Monoclinic Zn2ZrGeN4 from first principles

Zn2ZrGeN4 was modelled from Sn2ZrGeN4 (Cm; itself made from SnGeN2 by substitution) by replacing Sn by Zn.

The geometry is from PBEsol (VASP, 520 eV cutoff) under symmetry constraints. Single-point runs followed with the hybrid PBE0@PBE (GPAW). Values from the machine-learned potential PET-MAD-S 1.6+D3(BJ) follow a separate relaxation.

Computing times, on virtual CPUs of a shared server
Method | k-points | One run
PBEsol (VASP) | 6×6×6 | not given
PBE0@PBE (GPAW) | 3×3×4 | 4.8 min on 2 CPUs
PET-MAD-S 1.6+D3(BJ) | n/a | under 1 s on 1 CPU
One run is the wall time to compute the 8-atom cell from scratch, at fixed geometry with those k-points, plus any analysis of its bands, orbitals and charges, which differs between methods.

A machine-learned potential finds that this structure, once disturbed, distorts and gains at least 362 meV per atom.

Method | Band gap (eV) | Formation energy (eV/atom) | Volume per atom (Å³) | Harmonic-mean electron mass (m_e)
PBEsol | 0.30 | −0.201 | 15.50 | 0.473
PBE0@PBE | 2.03 | n/a | n/a | n/a
PET-MAD-S 1.6+D3(BJ) | n/a | −0.291 | 15.26 | n/a

In PBEsol the gap is indirect; the valence edge is mainly N p.

At 0 K, PET-MAD-S 1.6+D3(BJ) finds it unstable, with imaginary vibration at the zone centre (down to 123i cm⁻¹).

The crystal is monoclinic (Cm). Its primitive cell in JSON:
{"lattice_angstrom": [[4.7066, -2.8775, -0.1223], [4.7066, 2.8775, -0.1223], [-2.9753, 0.0, 4.6544]], "species": ["N", "N", "N", "N", "Ge", "Zr", "Zn", "Zn"], "fractional": [[0.618, 0.618, 0.938], [0.3981, 0.3981, 0.2634], [0.9821, 0.5057, 0.5776], [0.5057, 0.9821, 0.5776], [0.6178, 0.6178, 0.6079], [0.3848, 0.3848, 0.8847], [0.2073, 0.2073, 0.3004], [0.7862, 0.7862, 0.3504]]}